Cubic Ba4Al6O12S from first principles

This crystal was modelled from Sr4Al6O12Te (I-43m) by replacing Sr by Ba, then replacing Te by S.

Structure relaxed by r2SCAN in the program VASP. Relaxed separately: the hybrid HSE06 (VASP), PBEsol (Quantum ESPRESSO) and the machine-learned potential MACE-MPA-0.

Computing times, on virtual CPUs of a shared Intel Xeon server
Method | k-points | One run
r2SCAN (VASP) | 3×3×3 | not given
PBEsol (Quantum ESPRESSO) | 3×3×3 | 3.8 min on 4 CPUs
MN15-L (VASP) | 3×3×3 | not given
mBJ (VASP) | 3×3×3 | not given
HSE06 (VASP) | 2×2×2 | not given
MACE-MPA-0 | n/a | under 1 s on 1 CPU
One run is the wall time to compute the 23-atom cell from scratch, at fixed geometry with those k-points, plus any analysis of its bands, orbitals and charges, which differs between methods. Semilocal runs correct the energies, forces and stresses of HSE06 (VASP) for a coarse k-mesh, and a single run's time leaves them out.

The formation energy's elemental references include the S8 molecule. The HSE06 k-mesh is coarse, which can put its gap about 0.05 eV off.

data_Ba4Al6O12S
_symmetry_space_group_name_H-M 'I-43m'
_symmetry_Int_Tables_number 217
_cell_length_a 9.507
_cell_length_b 9.507
_cell_length_c 9.507
_cell_angle_alpha 90
_cell_angle_beta 90
_cell_angle_gamma 90
loop_
_atom_site_label
_atom_site_fract_x
_atom_site_fract_y
_atom_site_fract_z
O1 0.0291 0.3459 0.3459
Al1 0 0.25 0.5
Ba1 0.3097 0.3097 0.3097
S1 0 0 0

At 0 K, PBEsol finds no imaginary vibration at the zone centre.

Property | r2SCAN | HSE06 | PBEsol | MACE-MPA-0
Band gap (eV) | 3.55 | 4.27 | 3.09 | n/a
Formation energy (eV/atom) | −3.300 | −3.152 | −3.003 | −3.092
Volume per atom (Å³) | 18.68 | 18.63 | 18.55 | 19.33
Bulk modulus (GPa) | 88 | n/a | 85 | 69
Harmonic-mean electron mass (m_e) | 0.433 | n/a | 0.420 | n/a
Shear modulus (GPa) | 40 | n/a | 37 | 34
Debye temperature from elasticity (K) | 416 | n/a | 400 | 387
Highest TO phonon at Γ (cm⁻¹) | n/a | n/a | 930 | 887

In r2SCAN the gap is direct; the valence edge is mainly S p; the conduction edge is mainly O s and Ba s. mBJ in the program VASP disagrees on the band gap, giving 5.63 eV.